Relaxed structures: Au3BiO6

In Au3BiO6, every Bi atom was replaced by P, As or Sb. Each began in the structure of Au3BiO6, and the atoms and the lattice relaxed within its symmetry.

Au3PO6 (Cmmm), unstable to distortion according to a learned potential, relaxed in PBEsol (VASP):
{"group": "Cmmm", "cell": {"a": 8.028, "b": 11.185, "c": 2.83}, "sites": [["Au", "2b", 0, 0.5, 0], ["Au", "4f", 0.25, 0.25, 0.5], ["O", "4j", 0, 0.0968, 0.5], ["O", "8p", 0.1961, 0.3751, 0], ["P", "2a", 0, 0, 0]]}

Au3AsO6 (Cmmm), unstable to distortion according to a learned potential, relaxed in PBEsol (VASP):
{"group": "Cmmm", "cell": {"a": 6.982, "b": 10.283, "c": 3.557}, "sites": [["As", "2a", 0, 0, 0], ["Au", "2b", 0, 0.5, 0], ["Au", "4f", 0.25, 0.25, 0.5], ["O", "4j", 0, 0.1383, 0.5], ["O", "8p", 0.2115, 0.3716, 0]]}

Au3SbO6 (Cmmm), unstable to distortion according to a learned potential, relaxed in PBEsol (VASP):
{"group": "Cmmm", "cell": {"a": 6.317, "b": 10.45, "c": 4.048}, "sites": [["Au", "2b", 0, 0.5, 0], ["Au", "4f", 0.25, 0.25, 0.5], ["O", "4j", 0, 0.1211, 0.5], ["O", "8p", 0.2379, 0.3786, 0], ["Sb", "2a", 0, 0, 0]]}
